Relaxed structures: WSSe

In WSSe, one Se atom in 12 (site 1 of 4) was replaced by P, Cl or Bi. All runs used one cell of 36 atoms, in which the atoms and the lattice relaxed.

P substituting for Se (site 1 of 4) in WSSe (P3m1), 1 in 12, relaxed in PBE+D3(BJ):
{"group": "P31m", "cell": {"a": 5.571, "c": 24.633}, "sites": [["P", "1a", 0, 0, 0.0645], ["S", "1a", 0, 0, 0.193], ["S", "2b", "1/3", "2/3", 0.1911], ["S", "3c", 0, 0.3333, 0.4343], ["S", "3c", 0, 0.3335, 0.3084], ["S", "3c", 0, 0.3339, 0.8123], ["Se", "1a", 0, 0, 0.5544], ["Se", "1a", 0, 0, 0.6931], ["Se", "2b", "1/3", "2/3", 0.0605], ["Se", "2b", "1/3", "2/3", 0.5544], ["Se", "2b", "1/3", "2/3", 0.6931], ["Se", "3c", 0, 0.3314, 0.9446], ["W", "1a", 0, 0, 0.3713], ["W", "1a", 0, 0, 0.8746], ["W", "2b", "1/3", "2/3", 0.3714], ["W", "2b", "1/3", "2/3", 0.8749], ["W", "3c", 0, 0.3277, 0.1295], ["W", "3c", 0, 0.3333, 0.6237]]}

Cl substituting for Se (site 1 of 4) in WSSe (P3m1), 1 in 12, relaxed in PBE+D3(BJ):
{"group": "P31m", "cell": {"a": 5.55, "c": 24.944}, "sites": [["Cl", "1a", 0, 0, 0.065], ["S", "1a", 0, 0, 0.1927], ["S", "2b", "1/3", "2/3", 0.1942], ["S", "3c", 0, 0.3332, 0.3105], ["S", "3c", 0, 0.3334, 0.4354], ["S", "3c", 0, 0.3335, 0.8104], ["Se", "1a", 0, 0, 0.5543], ["Se", "1a", 0, 0, 0.6917], ["Se", "2b", "1/3", "2/3", 0.0609], ["Se", "2b", "1/3", "2/3", 0.5543], ["Se", "2b", "1/3", "2/3", 0.6917], ["Se", "3c", 0, 0.3328, 0.9415], ["W", "1a", 0, 0, 0.373], ["W", "1a", 0, 0, 0.8723], ["W", "2b", "1/3", "2/3", 0.3729], ["W", "2b", "1/3", "2/3", 0.8724], ["W", "3c", 0, 0.3333, 0.623], ["W", "3c", 0, 0.3384, 0.1318]]}

Bi substituting for Se (site 1 of 4) in WSSe (P3m1), 1 in 12, relaxed in PBE+D3(BJ):
{"group": "P31m", "cell": {"a": 5.565, "c": 25.28}, "sites": [["Bi", "1a", 0, 0, 0.0507], ["S", "1a", 0, 0, 0.1985], ["S", "2b", "1/3", "2/3", 0.1994], ["S", "3c", 0, 0.3325, 0.8063], ["S", "3c", 0, 0.3332, 0.3136], ["S", "3c", 0, 0.3334, 0.4366], ["Se", "1a", 0, 0, 0.5539], ["Se", "1a", 0, 0, 0.6891], ["Se", "2b", "1/3", "2/3", 0.0696], ["Se", "2b", "1/3", "2/3", 0.5539], ["Se", "2b", "1/3", "2/3", 0.6892], ["Se", "3c", 0, 0.3357, 0.9354], ["W", "1a", 0, 0, 0.3751], ["W", "1a", 0, 0, 0.8678], ["W", "2b", "1/3", "2/3", 0.3751], ["W", "2b", "1/3", "2/3", 0.8671], ["W", "3c", 0, 0.3333, 0.6215], ["W", "3c", 0, 0.3341, 0.1387]]}
